Cd2Mn3O8 (C2/m)

The starting structure is Materials Project mp-18870.

VASP relaxed the atoms and the lattice in PBE+U, with PBE PAW potentials (O, Mn_pv, Cd), a 520 eV cutoff, Gaussian smearing of 0.05 eV, U = 3.9 eV on Mn d and 5×5×5 k-points along the computed cell's own vectors. r2SCAN was run once at that geometry, with no U, from the same starting spins. The spins are collinear and spin–orbit coupling is left out, so no moment has an orbital part. An atom's moment is the part within a sphere round it, so the atoms' moments needn't add up to the cell's. In a test, such moments on V to Ni lay typically 0.2 to 0.4 μB from measured ordered moments. In a test, a search of spin orders like the one below ended with antiparallel spins for three in four known antiferromagnets, and with parallel ones for seven in eight ferromagnets.

Computing times, on virtual CPUs of a shared server
Method | k-points | Work | Runs | Total CPU time
PBE+U (VASP) | 5×5×5 | 1 cell of 13 atoms, relaxed | 6 | 3.8 h
r2SCAN (VASP) | 5×5×5 | 1 cell of 13 atoms, fixed geometry | 1 | 30 min
A total includes any relaxation, mostly from another method's geometry, and further runs for band edges, spin states, other properties or references, whose cells and meshes can differ.

The PBE+U formation energy is against the pure elements, each relaxed by the same method but with no U on Mn. It includes the fitted corrections of Wang et al. (2021) that the Materials Project uses: −0.687 eV for each O and −1.668 eV for each Mn. In a test on known compounds, such values lay typically 0.05 eV per atom from measured enthalpies, and over 0.18 in one case of ten. It doesn't show whether the crystal is stable against other compounds.

The crystal is monoclinic, C2/m (No. 12), with a = 10.897 Å, b = 5.926 Å, c = 5.038 Å, β = 108.6°. These and the sites are of the conventional cell, and the computed one has 13 atoms.

Element | Site | Position | Spin moment in PBE+U (μB) | Spin moment in r2SCAN (μB)
O | 4i | 0.3966, 0, 0.5492 | −0.07 | 0.02
O | 4i | 0.0967, 0, 0.3994 | −0.11 | −0.04
O | 8j | 0.3967, 0.2784, 0.1135 | −0.07 | 0.00
Mn | 2a | 0, 0, 0 | 3.20 | 2.96
Mn | 4h | 0, 0.2573, 1/2 | 3.15 | 2.91
Cd | 4i | 0.7194, 0, 0.1568 | 0.01 | 0.02

Net spin moment of the 13-atom cell: PBE+U gives 9.00 μB, r2SCAN gives 9.00 μB
Formation energy: PBE+U gives −1.754 eV/atom
Volume: PBE+U gives 11.86 Å³ per atom

In PBE+U the state given has parallel spins, and a gap at the computed k-points. Its spins started with sizes of 5 μB on Mn. The crystal was first relaxed from a start with parallel spins, and two other patterns of signs were then tried at that geometry. The first state is the one given. The nearest other had antiparallel spins that cancel, and lay 1 meV per atom of Mn above it. So small a difference leaves the true order open. The relaxation kept the symmetry of the atoms and their starting spins. Any distortions of under 0.02 Å were then averaged out.